Relaxed structures: ScAgTe2

One point defect at a time was put into ScAgTe2: Sc vacancy (site 1 of 2); Te vacancy (site 2 of 2); Ag-on-Te antisite (site 2 of 2). The perfect cell has 32 atoms. Its lattice was held, and the atoms relaxed.

ScAgTe2 (P2/m), relaxed in PBEsol:
{"group": "P2/m", "cell": {"a": 7.192, "b": 4.23, "c": 7.281, "beta": 90.03}, "sites": [["Ag", "2m", 0.398, 0, 0.3308], ["Sc", "1a", 0, 0, 0], ["Sc", "1f", 0, 0.5, 0.5], ["Te", "2m", 0.2212, 0, 0.6744], ["Te", "2n", 0.23, 0.5, 0.154]]}

ScAgTe2 (P2/m), relaxed in r2SCAN:
{"group": "P2/m", "cell": {"a": 7.359, "b": 4.271, "c": 7.427, "beta": 90.1}, "sites": [["Ag", "2m", 0.3242, 0, 0.5873], ["Sc", "1a", 0, 0, 0], ["Sc", "1e", 0.5, 0.5, 0], ["Te", "2m", 0.3301, 0, 0.2167], ["Te", "2n", 0.16, 0.5, 0.7769]]}

A neutral Sc vacancy (site 1 of 2) in ScAgTe2 (P2/m), 32-atom cell, relaxed in PBEsol:
{"group": "C2/m", "cell": {"a": 14.384, "b": 16.92, "c": 10.231, "beta": 134.63}, "sites": [["Ag", "4i", 0.0195, 0.5, 0.6536], ["Ag", "4i", 0.0356, 0, 0.6723], ["Ag", "8j", 0.0323, 0.2426, 0.6747], ["Sc", "2b", 0, 0.5, 0], ["Sc", "4g", 0, 0.2488, 0], ["Sc", "8j", 0.2487, 0.3762, 0.5043], ["Te", "4i", 0.2262, 0, 0.6728], ["Te", "4i", 0.2335, 0.5, 0.6878], ["Te", "8j", 0.0288, 0.1217, 0.8442], ["Te", "8j", 0.0405, 0.375, 0.8465], ["Te", "8j", 0.2246, 0.2486, 0.6747]]}

A neutral Sc vacancy (site 1 of 2) in ScAgTe2 (P2/m), 32-atom cell, relaxed in r2SCAN:
{"group": "C2/m", "cell": {"a": 14.719, "b": 17.082, "c": 10.447, "beta": 134.69}, "sites": [["Ag", "4i", 0.1305, 0, 0.597], ["Ag", "4i", 0.1354, 0.5, 0.5915], ["Ag", "8j", 0.1361, 0.2567, 0.594], ["Sc", "2b", 0, 0.5, 0], ["Sc", "4g", 0, 0.2473, 0], ["Sc", "8j", 0.2471, 0.1242, 0.9991], ["Te", "4i", 0.055, 0, 0.782], ["Te", "4i", 0.0553, 0.5, 0.7812], ["Te", "8j", 0.0545, 0.2501, 0.7803], ["Te", "8j", 0.189, 0.1242, 0.2161], ["Te", "8j", 0.1924, 0.3749, 0.2247]]}

A neutral Te vacancy (site 2 of 2) in ScAgTe2 (P2/m), 32-atom cell, relaxed in PBEsol:
31
Lattice="-7.2841 0 7.1843 7.2776 0 7.1996 -0.0033 8.46 7.192" pbc="T T T"
Ag -2.426 0.319 2.843
Ag 2.022 0.781 5.48
Ag 2.022 3.449 5.48
Te -2.329 0.096 5.565
Sc -3.663 2.115 7.267
Sc 3.968 2.115 7.263
Sc -0.106 4.385 7.313
Te 2.429 0.022 8.686
Te 6.441 2.115 8.717
Te 2.429 4.208 8.686
Te -4.95 4.269 8.746
Te -1.026 2.115 8.813
Te -1.196 6.491 8.804
Ag -2.43 4.247 9.876
Ag 4.852 3.911 10.042
Ag 2.422 4.377 11.467
Te -6.126 6.14 12.539
Te 1.155 6.55 12.547
Te 1.235 2.115 12.58
Te -2.413 4.263 12.626
Te 4.868 8.427 12.633
Te 4.949 4.134 12.765
Sc 0.1 4.308 14.118
Sc 3.619 6.286 14.276
Sc -3.662 6.404 14.268
Sc -0.109 8.305 14.505
Te -4.954 8.421 15.938
Te -1.2 6.199 15.996
Ag -2.434 8.443 17.068
Ag 2.419 8.313 18.659
Sc 0.097 8.382 21.31

A neutral Te vacancy (site 2 of 2) in ScAgTe2 (P2/m), 32-atom cell, relaxed in r2SCAN:
31
Lattice="-7.3711 0 7.428 7.3477 0 7.4267 -0.0117 8.541 7.4273" pbc="T T T"
Ag -2.416 0.203 3.002
Ag 1.963 0.804 5.536
Ag 1.963 3.467 5.536
Te -2.377 0.062 5.753
Sc -3.707 2.135 7.436
Sc 3.93 2.135 7.438
Sc -0.089 4.411 7.505
Te 2.464 0.027 8.928
Te 2.464 4.244 8.928
Te -1.102 2.135 9.001
Te 6.376 2.135 8.987
Te -4.943 4.292 9
Te -1.211 6.489 9.053
Ag -2.446 0.015 10.361
Ag 4.932 4.067 10.428
Ag -2.446 4.256 10.361
Ag 2.378 4.366 11.712
Te -6.154 6.259 13.044
Te 1.205 6.553 13.043
Te 1.232 2.135 13.056
Te -2.437 4.294 13.117
Te 4.923 8.518 13.116
Te 4.971 4.209 13.18
Sc 0.081 4.323 14.675
Sc 3.662 6.357 14.754
Sc -3.698 6.455 14.755
Sc -0.1 8.401 14.932
Te -4.954 8.52 16.427
Te -1.223 6.323 16.48
Ag 2.366 8.445 19.14
Sc 0.069 8.489 22.102

A neutral Ag-on-Te antisite (site 2 of 2) in ScAgTe2 (P2/m), 32-atom cell, relaxed in PBEsol:
32
Lattice="-7.2841 0 7.1843 7.2776 0 7.1996 -0.0033 8.46 7.192" pbc="T T T"
Ag 2.202 0.723 4.622
Te -2.398 0.111 5.606
Ag 1.2 2.115 6.792
Sc 4.047 2.115 7.072
Sc -0.197 4.583 7.325
Sc -3.623 2.115 7.401
Te 2.419 0.027 8.594
Te 2.419 4.203 8.594
Te 6.434 2.115 8.663
Te -0.942 2.115 8.796
Te -4.992 0.006 8.917
Te -4.992 4.224 8.917
Te -1.255 6.629 8.895
Ag -2.378 4.277 9.822
Ag 4.711 0.579 10.119
Ag 4.711 3.651 10.119
Ag 2.285 4.343 11.36
Ag -5.082 3.507 11.807
Te -2.373 4.335 12.603
Te -6.057 6.164 12.594
Te 1.224 6.526 12.602
Te 4.908 8.355 12.611
Te 1.332 2.115 12.686
Te 4.879 4.119 12.806
Sc 0.115 4.295 14.122
Sc 3.624 6.243 14.343
Sc -3.656 6.447 14.336
Sc -0.2 8.107 14.517
Te -1.258 6.061 16.087
Ag -2.381 8.413 17.014
Ag 2.282 8.347 18.552
Sc 0.112 8.395 21.314
